Relaxed structures: Hg2P3Cl

Films of Hg2P3Cl with (001) faces were cut to different thicknesses. Each has the bulk's composition, and bare surfaces. Indices refer to the conventional cell of the ordered crystal (C2/c). The in-plane lattice was held at the bulk's, and all atoms relaxed.

The (001) surface of Hg2P3Cl (C2/c), 15.0 Å film, relaxed in PBEsol (Quantum ESPRESSO):
24
Lattice="5.8969 -0.0003 0 -0.6793 5.8576 0 0 0 27.6482" pbc="T T F"
P 0.53 0.489 6.822
Hg 2.758 1.076 7.707
Hg -0.42 4.141 7.991
P 5.124 1.649 8.159
Cl 2.477 4.081 8.442
P 5.632 0.399 9.926
P 1.711 1.219 10.304
Hg 1.501 3.419 11.372
Cl 4.466 3.348 11.989
P 1.548 5.792 11.987
Hg 4.57 0.57 12.409
P 0.795 0.282 13.636
P 1.496 2.289 14.012
Hg 3.617 2.001 15.239
P 0.063 2.636 15.661
Cl 3.042 5.08 15.659
Hg 0.11 5.01 16.276
P 0.579 1.352 17.344
P 2.555 2.171 17.722
Cl 5.031 4.347 19.207
P 3.063 0.921 19.489
Hg 2.031 4.287 19.657
Hg 5.429 1.495 19.941
P 1.76 2.082 20.827
